Relaxed structures: LuNbO4

In LuNbO4, every Lu atom was replaced by Al, Sc or La. Each began in the structure of LuNbO4, and the atoms and the lattice relaxed within its symmetry.

LuNbO4 (P-4m2), unstable to distortion according to a learned potential, relaxed in PBE (VASP):
{"group": "P-4m2", "cell": {"a": 3.574, "c": 5.414}, "sites": [["Lu", "1a", 0, 0, 0], ["Nb", "1c", 0.5, 0.5, 0.5], ["O", "2g", 0, 0.5, 0.2196], ["O", "2g", 0, 0.5, 0.6686]]}

AlNbO4 (P-4m2), unstable to distortion according to a learned potential, relaxed in PBE (VASP):
{"group": "P-4m2", "cell": {"a": 3.403, "c": 5.219}, "sites": [["Al", "1a", 0, 0, 0], ["Nb", "1c", 0.5, 0.5, 0.5], ["O", "2g", 0, 0.5, 0.1667], ["O", "2g", 0, 0.5, 0.665]]}

ScNbO4 (P-4m2), unstable to distortion according to a learned potential, relaxed in PBE (VASP):
{"group": "P-4m2", "cell": {"a": 3.516, "c": 5.266}, "sites": [["Nb", "1c", 0.5, 0.5, 0.5], ["O", "2g", 0, 0.5, 0.2023], ["O", "2g", 0, 0.5, 0.6705], ["Sc", "1a", 0, 0, 0]]}

LaNbO4 (P-4m2), unstable to distortion according to a learned potential, relaxed in PBE (VASP):
{"group": "P-4m2", "cell": {"a": 3.643, "c": 5.8}, "sites": [["La", "1a", 0, 0, 0], ["Nb", "1c", 0.5, 0.5, 0.5], ["O", "2g", 0, 0.5, 0.2388], ["O", "2g", 0, 0.5, 0.6546]]}

LaNbO4 (P-4m2), held on the lattice of LuNbO4, relaxed in PBE (VASP):
{"group": "P-4m2", "cell": {"a": 3.574, "c": 5.414}, "sites": [["La", "1a", 0, 0, 0], ["Nb", "1c", 0.5, 0.5, 0.5], ["O", "2g", 0, 0.5, 0.2581], ["O", "2g", 0, 0.5, 0.6842]]}

LaNbO4 (P-4m2), held on the lattice of LuNbO4, relaxed in r2SCAN (VASP):
{"group": "P-4m2", "cell": {"a": 3.551, "c": 5.337}, "sites": [["La", "1a", 0, 0, 0], ["Nb", "1c", 0.5, 0.5, 0.5], ["O", "2g", 0, 0.5, 0.2653], ["O", "2g", 0, 0.5, 0.6923]]}
